Relaxed structures: NbSe2

Biaxial strain was applied to a sheet of NbSe2 in its plane. Positive strain is tensile. Only the atoms relaxed in the strained cells.

A sheet of NbSe2, -2.4% biaxial strain in its plane, relaxed in PBEsol (VASP):
3
Lattice="3.3385 0 0 -1.6693 2.8913 0 0 0 16.3616" pbc="T T F"
Se 0 1.928 6.476
Nb 0 0 8.179
Se 0 1.928 9.881

A sheet of NbSe2, -1.2% biaxial strain in its plane, relaxed in PBEsol (VASP):
3
Lattice="3.3796 0 0 -1.6898 2.9268 0 0 0 16.3616" pbc="T T F"
Se 0 1.951 6.492
Nb 0 0 8.179
Se 0 1.951 9.866
